Relaxed structures: MgNiO2

One point defect at a time was put into MgNiO2: O vacancy (next to 2 Mg and 4 Ni); Ni vacancy (site 2 of 2); H interstitial. The perfect cell has 24 atoms. Its lattice was held, and the atoms relaxed.

A neutral O vacancy (next to 2 Mg and 4 Ni) in MgNiO2 (C2/m), 24-atom cell, spin-polarized, relaxed in PBE (doubtful):
23
Lattice="1.7239 -2.9939 -4.8475 1.7239 2.9939 -4.8475 6.0409 -1.497 4.8502" pbc="T T T"
Mg 2.656 -0.002 -7.332
O 3.44 -1.485 -6.05
O 3.417 1.482 -6.059
Mg 6.946 -1.497 -4.873
Mg 4.284 0.004 -4.829
O 2.552 -0.004 -3.657
O 5.15 1.49 -3.654
O 2.625 -2.99 -3.605
O 5.198 -1.493 -3.623
Ni 6.057 -2.903 -2.381
Ni 3.449 -1.499 -2.423
Ni 6.056 -0.086 -2.384
Ni 3.475 1.502 -2.423
O 4.34 -2.977 -1.197
O 4.318 -0.013 -1.205
Ni 7.729 -0.101 -0.053
Ni 7.734 -2.898 -0.049
Mg 2.542 -0.007 0.024
Mg 5.138 -1.495 0.055
O 6.048 -2.994 1.206
O 6.047 0.001 1.207
Mg 6.886 -1.496 2.441
O 5.187 -1.496 3.636

A neutral Ni vacancy (site 2 of 2) in MgNiO2 (C2/m), 24-atom cell, spin-polarized, relaxed in PBE (doubtful):
23
Lattice="1.7239 -2.9939 -4.8475 1.7239 2.9939 -4.8475 6.0409 -1.497 4.8502" pbc="T T T"
O 4.273 -0.038 -8.531
O 3.419 -1.503 -6.069
O 5.932 -0.006 -6.023
O 3.377 1.508 -6.028
Mg 6.907 -1.484 -4.864
Mg 4.251 -0.004 -4.841
Ni 1.745 1.504 -4.842
O 5.109 -1.424 -3.659
O 2.51 0.074 -3.702
O 5.133 1.416 -3.665
Ni 6.022 0.001 -2.462
Ni 3.599 -1.571 -2.382
Mg 8.597 -1.509 -2.433
Ni 3.52 1.524 -2.399
O 4.292 -0.022 -1.218
O 6.994 -1.333 -1.089
O 7.004 1.352 -1.085
Ni 7.727 -2.989 -0.054
Mg 5.172 -1.507 0.018
Mg 2.608 -0.004 0.072
O 6.206 0.009 1.09
O 6.034 -2.995 1.195
Mg 6.889 -1.479 2.423

A neutral H interstitial in MgNiO2 (C2/m), 24-atom cell, spin-polarized, relaxed in PBE (doubtful):
25
Lattice="1.7239 -2.9939 -4.8475 1.7239 2.9939 -4.8475 6.0409 -1.497 4.8502" pbc="T T T"
O 4.319 -0.045 -8.522
Mg 2.626 0.018 -7.242
O 3.456 -1.508 -6.066
O 6.035 -0.027 -6.011
Ni 1.918 1.489 -4.968
Ni 1.738 -1.507 -4.843
Mg 6.913 -1.488 -4.839
Mg 4.305 -0.008 -4.842
O 2.585 0.027 -3.677
O 5.182 -1.492 -3.645
O 7.785 -0.009 -3.622
O 5.167 1.473 -3.631
Ni 3.513 -1.498 -2.457
Mg 0.899 -0.037 -2.393
Ni 6.048 -0.007 -2.408
Ni 3.46 1.479 -2.419
Ni 5.945 -3.008 -2.337
O 1.896 -1.503 -1.313
O 6.93 -1.472 -1.161
O 4.36 0.004 -1.172
O 6.937 1.453 -1.157
Mg 5.179 -1.528 0.003
Mg 2.602 -0.011 0.004
H 6.746 -0.013 0.748
O 5.838 -0.012 1.393
